Relaxed structures: VFe

The outermost plane of V on both faces of a (110) film of VFe was replaced by Al, Ti or Co. The film has 10 atoms in its cell. They relaxed, at the in-plane lattice that an earlier step gave it.

A (110) film of VFe, about 10 Å thick, spin-polarized, relaxed in PBE (GPAW) (doubtful):
10
Lattice="2.8789 0 0 0 4.0714 0 0 0 21.1428" pbc="T T F"
V 1.439 0 6.428
Fe 0 2.036 6.67
Fe 0 0 8.506
V 1.439 2.036 8.513
V 1.439 0 10.571
Fe 0 2.036 10.571
Fe 0 0 12.636
V 1.439 2.036 12.63
Fe 0 2.036 14.472
V 1.439 0 14.715

A (110) film of VFe, about 10 Å thick, with Al for the outermost V, spin-polarized, relaxed in PBE (GPAW):
10
Lattice="2.8789 0 0 0 4.0714 0 0 0 21.2243" pbc="T T F"
Al 1.439 0 6.495
Fe 0 2.036 6.713
V 1.439 2.036 8.481
Fe 0 0 8.701
V 1.439 0 10.612
Fe 0 2.036 10.612
Fe 0 0 12.523
V 1.439 2.036 12.744
Fe 0 2.036 14.511
Al 1.439 0 14.73

A (110) film of VFe, about 10 Å thick, with Ti for the outermost V, spin-polarized, relaxed in PBE (GPAW):
10
Lattice="2.8789 0 0 0 4.0714 0 0 0 21.2243" pbc="T T F"
Ti 1.439 0 6.352
Fe 0 2.036 6.758
V 1.439 2.036 8.532
Fe 0 0 8.621
V 1.439 0 10.612
Fe 0 2.036 10.612
Fe 0 0 12.604
V 1.439 2.036 12.692
Fe 0 2.036 14.466
Ti 1.439 0 14.872

A (110) film of VFe, about 10 Å thick, with Co for the outermost V, spin-polarized, relaxed in PBE (GPAW) (doubtful):
10
Lattice="2.8789 0 0 0 4.0714 0 0 0 21.2243" pbc="T T F"
Fe 0 2.036 6.498
Co 1.439 0 6.664
V 1.439 2.036 8.482
Fe 0 0 8.632
V 1.439 0 10.612
Fe 0 2.036 10.612
Fe 0 0 12.592
V 1.439 2.036 12.743
Co 1.439 0 14.561
Fe 0 2.036 14.726
